Computed properties of La2Zr2S7 (Fd-3m)

This crystal was modelled from La2Zr2O7 (Fd-3m) by replacing O by S.

HSE06: hybrid DFT (VASP), gave the structure
r2SCAN: meta-GGA DFT (VASP), relaxed for itself
SevenNet-l3i5: machine-learned potential, relaxed for itself
PBEsol: plane-wave DFT (VASP), relaxed for itself

Computing times, on virtual CPUs of a shared Intel Xeon server
Method | k-points | One run
HSE06 (VASP) | 2×2×2 | 16 min on 16 CPUs
PBEsol (VASP) | 3×3×3 | 4 min on 4 CPUs
r2SCAN (VASP) | 3×3×3 | 6.2 min on 8 CPUs
SevenNet-l3i5 | n/a | under 1 s on 1 CPU
One run is the wall time to compute the 22-atom cell from scratch, at fixed geometry with those k-points, plus any analysis of its bands, orbitals and charges, which differs between methods. Semilocal runs correct the energies, forces and stresses of HSE06 (VASP) for a coarse k-mesh, and a single run's time leaves them out.

The formation energy's elemental references include the S8 molecule. The HSE06 k-mesh is coarse, which can put its gap about 0.05 eV off.

Property | Method and value
Band gap (eV) | HSE06 gives 2.29, r2SCAN gives 1.77, PBEsol gives 1.28
Formation energy (eV/atom) | HSE06 gives −1.981, r2SCAN gives −2.082, SevenNet-l3i5 gives −1.784, PBEsol gives −1.804
Volume per atom (Å³) | HSE06 gives 24.70, r2SCAN gives 24.96, SevenNet-l3i5 gives 25.21, PBEsol gives 24.06
Bulk modulus (GPa) | SevenNet-l3i5 gives 75
Harmonic-mean electron mass (m_e) | r2SCAN gives 0.365, PBEsol gives 0.346
Harmonic-mean hole mass (m_e) | PBEsol gives 0.31

In HSE06 the gap is direct; the valence edge is mainly S p; the conduction edge is mainly Zr d. mBJ in the program VASP has no result, as it failed a test of convergence.

At 0 K, SevenNet-l3i5 finds no imaginary vibration at the zone centre.

Cubic, Fd-3m (No. 227, origin choice 1), with a = 12.954 Å
S 8a (0, 0, 0), 48f (0, 0, 0.2893)
Zr 16d (0.1250, 0.1250, 0.6250)
La 16c (0.1250, 0.1250, 0.1250)

La has 8 S at 2.80 to 3.13 Å; Zr has 6 S at 2.54 Å.